Rh2AuGe (P4/mmm)

Rh2AuGe was modelled from Rh2CuGe (P4/mmm) by replacing Cu by Au.

Method
The geometry is from r2SCAN (our DFT code, 500 eV cutoff) under symmetry constraints. Values from the hybrid HSE06 (our DFT code), PBEsol (our DFT code) and the machine-learned potential PET-OMat-S follow a separate relaxation.

Computing times, on virtual CPUs of a shared AMD EPYC server
Method | k-points | One run
r2SCAN (our DFT code) | 8×8×12 | 29 s on 1 CPU
r2SCAN (VASP) | 8×8×12 | not given
PBEsol (our DFT code) | 8×8×12 | 26 s on 1 CPU
MS-B86bl (VASP) | 8×8×12 | not given
r2SCAN+rVV10 (our DFT code) | 8×8×12 | 20 s on 1 CPU
HSE06 (our DFT code) | 7×7×10 | 60 s on 4 CPUs
PET-OMat-S | n/a | under 1 s on 1 CPU
PBEsol+DMFT (w2dynamics) | 20×14×14 | not given
One run is the wall time to compute the 4-atom cell from scratch, at fixed geometry with those k-points, plus any analysis of its bands, orbitals and charges, which differs between methods. DMFT's k-points and times are for primitive cells, which can have fewer atoms, and one run covers its bands and all the iterations of its loop.

A machine-learned potential finds that this structure, once disturbed, distorts and gains at least 64 meV per atom. The Fermi velocity is from interpolated bands, which at times puts it 10 to 20% too low. HSE06 tends to make a metal's bands too wide and its moments too large, so a GGA is often nearer to measurement. The density of states is a broadened average over interpolated bands, and can be 20% or more from the value at the Fermi level itself.

Structure
data_Rh2AuGe
_symmetry_space_group_name_H-M 'P4/mmm'
_symmetry_Int_Tables_number 123
_cell_length_a 4.447
_cell_length_b 4.447
_cell_length_c 3.01
_cell_angle_alpha 90
_cell_angle_beta 90
_cell_angle_gamma 90
loop_
_atom_site_label
_atom_site_fract_x
_atom_site_fract_y
_atom_site_fract_z
Au1 0 0 0
Ge1 0.5 0.5 0
Rh1 0 0.5 0.5

Stability
At 0 K, r2SCAN finds a vibration that is very soft or unstable, though HSE06 finds no imaginary vibration at the zone centre.

Properties
Property | r2SCAN | HSE06 | PBEsol | PET-OMat-S
Formation energy (eV/atom) | −0.076 | −0.188 | −0.124 | −0.110
Volume per atom (Å³) | 14.88 | 14.70 | 14.64 | 15.28
Density of states at E_F (states/eV per atom) | 0.62 | 0.34 | 0.69 | n/a
Highest phonon at Γ (cm⁻¹) | 237 | 246 | 242 | 226
Mean Fermi velocity (10⁵ m/s) | 3.2 | 4.0 | 3.1 | n/a

It has no band gap in r2SCAN, and the states at the Fermi level are mainly Rh d. It has none in HSE06 either. Dynamical mean-field theory (PBEsol+DMFT in w2dynamics; U = 4.5 eV and J = 0.67 eV on Rh d) describes the paramagnet at 600 K. Such results depend on U and J. The paramagnet is a Fermi liquid. It has a mass enhancement of 1.2 and no large unscreened d moment.